W2IrRh5 (Amm2)

This crystal was built from WIr3 (P63/mmc) by replacing 83.3% of the Ir by Rh in an ordered pattern.

How was it computed?
The geometry is from r2SCAN (our DFT code, 500 eV cutoff) under symmetry constraints. Values from the hybrid HSE06 (our DFT code) and PBEsol (our DFT code) follow a separate relaxation.

Computing times, on virtual CPUs of a shared AMD EPYC server
Method | k-points | One run
r2SCAN (our DFT code) | 8×8×9 | 2.1 min on 1 CPU
PBEsol (our DFT code) | 8×8×9 | 74 s on 1 CPU
HSE06 (our DFT code) | 7×7×7 | 55 s on 8 CPUs
RPA@r2SCAN (VASP) | n/a | not given
One run is the wall time to compute the 8-atom cell from scratch, at fixed geometry with those k-points, plus any analysis of its bands, orbitals and charges, which differs between methods. The RPA's time for a cell covers about twenty starts of its program, on the primitive cell and several k-meshes, which count as one run.

HSE06 tends to make a metal's bands too wide and its moments too large, so a GGA is often nearer to measurement. The density of states is a broadened average over interpolated bands, and can be 20% or more from the value at the Fermi level itself.

Where are the atoms?
{"space_group": "Amm2 (No. 38)", "abc_angstrom": [4.352, 5.466, 9.489], "angles": [90, 90, 90], "sites": [["W", "2a", 0, 0, 0.3321], ["W", "2b", 0.5, 0, 0.6669], ["Ir", "2a", 0, 0, 0.8337], ["Rh", "2b", 0.5, 0, 0.1677], ["Rh", "4e", 0.5, 0.2496, 0.4172], ["Rh", "4d", 0, 0.2506, 0.0826]]}

What does the calculation predict?
Property | r2SCAN | HSE06 | PBEsol
Formation energy (eV/atom) | −0.301 | −0.370 | −0.319
Volume per atom (Å³) | 14.11 | 13.89 | 13.93
Bulk modulus (GPa) | n/a | n/a | 332
Density of states within 0.4 eV of E_F (states/eV per atom) | 0.67 | 0.52 | 0.68
Shear modulus (GPa) | n/a | n/a | 168
Debye temperature from elasticity (K) | n/a | n/a | 446

It has no band gap in r2SCAN, and the states at the Fermi level are mainly Rh d. It has none in HSE06 either.

What is known of its stability?
At 0 K, r2SCAN finds no imaginary vibration at the zone centre. Its r2SCAN energy of mixing from WIr3 and WRh3 in the P63/mmc structure is −7 meV/atom. The RPA's numerical error is about 5 meV per atom in a crystal with a clear gap and 15 in one without, or at times three times that, so it doesn't resolve smaller differences. Between two structures, the frozen 4f shell of W can add up to 5 meV per atom for each 1% by which their volumes differ. In RPA@r2SCAN (VASP), at the r2SCAN geometry, this crystal's formation energy from the elements is −0.312 eV/atom, and its energy of mixing from WIr3 and WRh3 in the P63/mmc structure is −9.0 meV/atom.